Computed properties of Zn7Se5Te2 (R3m)

The starting structure is that of ZnSe (F-43m), with 2/7 of the Se replaced by Te in one ordered arrangement.

Method
We optimised the atoms and lattice with plane-wave r2SCAN in our DFT code, keeping the symmetry. We then ran the hybrid HSE06 (our DFT code) on the result.

Computing times, on virtual CPUs of a shared AMD EPYC server
Method | k-points | One run
r2SCAN (our DFT code) | 7×7×7 | 3 min on 2 CPUs
r2SCAN+D4 (our DFT code) | 7×7×7 | 2 min on 2 CPUs
TASK (VASP) | 7×7×7 | not given
HSE06 (our DFT code) | 4×4×4 | 70 s on 6 CPUs
HSEsol (our DFT code) | 4×4×4 | 70 s on 6 CPUs
One run is the wall time to compute the 14-atom cell from scratch, at fixed geometry with those k-points, plus any analysis of its bands, orbitals and charges, which differs between methods.

Spin-orbit coupling is left out of the properties listed below, though the crystal holds Te. For the thermal conductivity, force constants were fitted to randomly displaced supercells, with k-meshes of their own, for the phonons' Boltzmann equation with three-phonon, four-phonon and isotope scattering. The crystal is perfect, ordered and at its 0 K volume, and conduction and scattering by electrons are left out. With r2SCAN or PBEsol, half of about 90 measured crystals came within a fifth and nine in ten within a factor of 2, not counting the softest and most anharmonic, for which no value is given. Where no program gave Born charges under r2SCAN, PBEsol's were used, which in eleven tests changed a value by up to 4%. A random alloy can conduct several times less than an ordered one, and tens of times less if its masses differ widely. A learned potential lacks long-range dipole forces, and is typically 10 to 25% from DFT.

Structure
data_Zn7Se5Te2
_symmetry_space_group_name_H-M 'R3m'
_symmetry_Int_Tables_number 160
_cell_length_a 4.101
_cell_length_b 4.101
_cell_length_c 70.248
_cell_angle_alpha 90
_cell_angle_beta 90
_cell_angle_gamma 120
loop_
_atom_site_label
_atom_site_fract_x
_atom_site_fract_y
_atom_site_fract_z
Zn1 0 0 0.9992
Zn2 0 0 0.7116
Zn3 0 0 0.4303
Zn4 0 0 0.1429
Zn5 0 0 0.8553
Zn6 0 0 0.574
Zn7 0 0 0.2866
Se1 0 0 0.6768
Se2 0 0 0.1079
Se3 0 0 0.8205
Se4 0 0 0.2516
Se5 0 0 0.9642
Te1 0 0 0.3927
Te2 0 0 0.5364

Properties
Property | Method and value
Band gap (eV) | r2SCAN gives 1.02, HSE06 gives 1.51
Formation energy (eV/atom) | r2SCAN gives −0.741
Volume per atom (Å³) | r2SCAN gives 24.36
Mean lattice thermal conductivity at 300 K (W/(m K)) | r2SCAN gives 10.87

In r2SCAN the gap is direct; the valence edge is mainly Te p; the conduction edge is mainly Zn s and Se s. PBEsol in our DFT code disagrees on the band gap, giving 0.47 eV. Local-orbital PBEsol+D3(BJ) in the program SIESTA disagrees on the band gap, giving 0.61 eV.

Stability
At 0 K, r2SCAN finds no imaginary vibration at the zone centre.